Relaxed structures: SiO2

One point defect at a time was put into SiO2: Si vacancy; Cu interstitial. The perfect cell has 36 atoms. Its lattice was held, and the atoms relaxed.

A neutral Cu interstitial in SiO2 (C2221), 36-atom cell, spin-polarized, relaxed in PBEsol (VASP):
37
Lattice="0 0 8.3157 7.5015 4.4383 0 -7.5015 4.4383 0" pbc="T T T"
O -1.394 2.475 0.18
O -4.626 4.421 0.178
O 0.426 4.384 0.228
O -1.367 6.336 0.186
O 3.618 2.54 0.264
O 3.562 6.306 0.279
Si 2.42 1.492 0.55
Si 5.054 5.743 0.545
Si 0.165 5.953 0.533
O 1.992 1.584 2.105
O 5.189 5.3 2.091
O 0.497 6.247 2.086
Si 5.103 5.744 3.647
Si 2.448 1.493 3.659
Si 0.19 5.964 3.653
O -3.514 2.462 3.841
O -3.509 6.389 3.81
O -0.209 4.407 3.855
O -0.959 1.89 4.088
O -1.001 6.944 4.131
O -5.249 4.403 4.151
O 1.543 2.511 4.54
O 4.716 4.432 4.519
O 1.514 6.302 4.522
Si -4.799 2.952 4.7
Si 0.014 3.03 4.686
Si -2.477 7.284 4.685
O -0.312 3.346 6.241
O -2.657 6.871 6.244
O -4.362 3.021 6.261
Cu 0.043 8.808 6.636
Si -4.832 2.968 7.807
Si -0.039 3.02 7.8
Si -2.492 7.267 7.804
O 1.121 6.904 7.929
O 1.135 1.901 7.952
O 5.352 4.42 7.95
